Relaxed structures: CoAgCu2Al6

A uniaxial stress strained CoAgCu2Al6 along [0001]. Positive strain is tensile. Indices refer to the conventional cell of the ordered crystal (P3m1). The atoms and the rest of the lattice relaxed, so that the only stress is the imposed one.

CoAgCu2Al6 (P3m1), -1.6% uniaxial strain along [0001], relaxed in PBEsol (VASP):
{"group": "P3m1", "cell": {"a": 4.15, "c": 9.857}, "sites": [["Ag", "1a", 0, 0, 0.9229], ["Al", "1a", 0, 0, 0.1938], ["Al", "1a", 0, 0, 0.6635], ["Al", "1b", "1/3", "2/3", 0.3284], ["Al", "1b", "1/3", "2/3", 0.8148], ["Al", "1c", "2/3", "1/3", 0.0289], ["Al", "1c", "2/3", "1/3", 0.4698], ["Co", "1a", 0, 0, 0.4286], ["Cu", "1b", "1/3", "2/3", 0.0779], ["Cu", "1b", "1/3", "2/3", 0.5713]]}

CoAgCu2Al6 (P3m1), -0.8% uniaxial strain along [0001], relaxed in PBEsol (VASP):
{"group": "P3m1", "cell": {"a": 4.144, "c": 9.937}, "sites": [["Ag", "1a", 0, 0, 0.9224], ["Al", "1a", 0, 0, 0.1939], ["Al", "1a", 0, 0, 0.6631], ["Al", "1b", "1/3", "2/3", 0.3289], ["Al", "1b", "1/3", "2/3", 0.8144], ["Al", "1c", "2/3", "1/3", 0.0293], ["Al", "1c", "2/3", "1/3", 0.4699], ["Co", "1a", 0, 0, 0.4285], ["Cu", "1b", "1/3", "2/3", 0.0785], ["Cu", "1b", "1/3", "2/3", 0.5712]]}

CoAgCu2Al6 (P3m1), +0.8% uniaxial strain along [0001], relaxed in PBEsol (VASP):
{"group": "P3m1", "cell": {"a": 4.132, "c": 10.097}, "sites": [["Ag", "1a", 0, 0, 0.9213], ["Al", "1a", 0, 0, 0.194], ["Al", "1a", 0, 0, 0.6623], ["Al", "1b", "1/3", "2/3", 0.3299], ["Al", "1b", "1/3", "2/3", 0.8133], ["Al", "1c", "2/3", "1/3", 0.0299], ["Al", "1c", "2/3", "1/3", 0.4701], ["Co", "1a", 0, 0, 0.4282], ["Cu", "1b", "1/3", "2/3", 0.0801], ["Cu", "1b", "1/3", "2/3", 0.571]]}

CoAgCu2Al6 (P3m1), +1.6% uniaxial strain along [0001], relaxed in PBEsol (VASP):
{"group": "P3m1", "cell": {"a": 4.126, "c": 10.177}, "sites": [["Ag", "1a", 0, 0, 0.9206], ["Al", "1a", 0, 0, 0.1941], ["Al", "1a", 0, 0, 0.6619], ["Al", "1b", "1/3", "2/3", 0.3304], ["Al", "1b", "1/3", "2/3", 0.8127], ["Al", "1c", "2/3", "1/3", 0.0302], ["Al", "1c", "2/3", "1/3", 0.4702], ["Co", "1a", 0, 0, 0.428], ["Cu", "1b", "1/3", "2/3", 0.0809], ["Cu", "1b", "1/3", "2/3", 0.571]]}

CoAgCu2Al6 (P3m1), +1.6% uniaxial strain along [0001], other dimensions held, relaxed in PBEsol (VASP):
{"group": "P3m1", "cell": {"a": 4.138, "c": 10.177}, "sites": [["Ag", "1a", 0, 0, 0.9208], ["Al", "1a", 0, 0, 0.1941], ["Al", "1a", 0, 0, 0.6619], ["Al", "1b", "1/3", "2/3", 0.3304], ["Al", "1b", "1/3", "2/3", 0.8129], ["Al", "1c", "2/3", "1/3", 0.0301], ["Al", "1c", "2/3", "1/3", 0.47], ["Co", "1a", 0, 0, 0.4281], ["Cu", "1b", "1/3", "2/3", 0.0807], ["Cu", "1b", "1/3", "2/3", 0.571]]}
